Relaxed structures: Ca2Cu2AsSb

The As and Sb atoms of Ca2Cu2AsSb were arranged in different patterns on the sites that they share. All patterns used one cell of 24 atoms with 8 of these sites, and the atoms and the lattice relaxed.

Ca2Cu2AsSb (P-6m2), relaxed in PBEsol (Quantum ESPRESSO):
{"group": "P-6m2", "cell": {"a": 4.279, "c": 7.915}, "sites": [["As", "1c", "1/3", "2/3", 0], ["Ca", "2i", "2/3", "1/3", 0.2399], ["Cu", "1a", 0, 0, 0], ["Cu", "1d", "1/3", "2/3", 0.5], ["Sb", "1b", 0, 0, 0.5]]}

Ca2Cu2AsSb (Pmma), relaxed in PBEsol (Quantum ESPRESSO):
{"group": "Pmma", "cell": {"a": 7.961, "b": 4.264, "c": 7.4}, "sites": [["As", "2e", 0.25, 0, 0.331], ["Ca", "2a", 0, 0, 0], ["Ca", "2d", 0, 0.5, 0.5], ["Cu", "2e", 0.25, 0, 0.6509], ["Cu", "2f", 0.25, 0.5, 0.18], ["Sb", "2f", 0.25, 0.5, 0.8342]]}

Ca2Cu2AsSb (Ama2), relaxed in PBEsol (Quantum ESPRESSO):
{"group": "Ama2", "cell": {"a": 7.945, "b": 14.775, "c": 8.546}, "sites": [["As", "4b", 0.25, 0.1674, 0.502], ["As", "4b", 0.25, 0.4174, 0.251], ["Ca", "4a", 0, 0, 0.507], ["Ca", "4a", 0, 0, 0.991], ["Ca", "8c", 0.0026, 0.2527, 0.2494], ["Cu", "4b", 0.25, 0.0808, 0.74], ["Cu", "4b", 0.25, 0.0871, 0.2618], ["Cu", "4b", 0.25, 0.3302, 0.491], ["Cu", "4b", 0.25, 0.3374, 0.0094], ["Sb", "4b", 0.25, 0.1665, 0.9993], ["Sb", "4b", 0.25, 0.4166, 0.7486]]}

Ca2Cu2AsSb (Pmmn), relaxed in r2SCAN (VASP):
{"group": "Pmmn", "origin": 2, "cell": {"a": 4.292, "b": 8.115, "c": 7.464}, "sites": [["As", "2a", 0.25, 0.25, 0.92], ["Ca", "4e", 0.25, 0.5028, 0.2394], ["Cu", "2a", 0.25, 0.25, 0.5992], ["Cu", "2b", 0.25, 0.75, 0.9266], ["Sb", "2b", 0.25, 0.75, 0.5834]]}

Ca2Cu2AsSb (Pmmn), relaxed in PBEsol (Quantum ESPRESSO):
{"group": "Pmmn", "origin": 2, "cell": {"a": 4.26, "b": 7.929, "c": 7.414}, "sites": [["As", "2a", 0.25, 0.25, 0.92], ["Ca", "4e", 0.25, 0.5028, 0.2392], ["Cu", "2a", 0.25, 0.25, 0.5987], ["Cu", "2b", 0.25, 0.75, 0.9261], ["Sb", "2b", 0.25, 0.75, 0.5835]]}
